Relaxed structures: Sc4Se3Te3

Sheets with different numbers of (001) layers were taken from layered Sc4Se3Te3, stacked as in the bulk. Indices refer to the conventional cell of the ordered crystal (P2/m). On the hexagonal axes of the simpler crystal in which Se and Te aren't told apart, (001) is of the type {0001}. Each sheet stands free in vacuum, and its atoms and in-plane lattice relaxed.

A sheet of Sc4Se3Te3 (P2/m), 1 layer, relaxed in PBE+D3(BJ) (VASP):
10
Lattice="6.8619 0 0 0 3.9552 0 0 0 19.7346" pbc="T T F"
Te 4.584 0 6.477
Se 1.132 1.978 6.687
Sc 2.199 0 7.996
Sc 5.806 1.978 8.088
Se 0 0 9.867
Te 3.431 1.978 9.867
Sc 1.056 1.978 11.646
Sc 4.663 0 11.739
Se 5.73 1.978 13.048
Te 2.278 0 13.257

A sheet of Sc4Se3Te3 (P2/m), 2 layers, relaxed in PBE+D3(BJ) (VASP):
20
Lattice="6.8511 0 0 0 3.9492 0 0 0 29.3166" pbc="T T F"
Te 4.573 0 6.45
Se 1.129 1.975 6.666
Sc 2.196 0 7.977
Sc 5.792 1.975 8.065
Se 6.845 0 9.844
Te 3.426 1.975 9.85
Sc 1.047 1.975 11.613
Sc 4.662 0 11.715
Se 5.721 1.975 13.037
Te 2.271 0 13.218
Te 6.732 0 16.099
Se 3.283 1.975 16.28
Sc 4.342 0 17.602
Sc 1.106 1.975 17.704
Se 2.158 0 19.473
Te 5.577 1.975 19.467
Sc 6.807 0 21.339
Sc 3.211 1.975 21.251
Se 1.023 1.975 22.651
Te 4.43 0 22.867
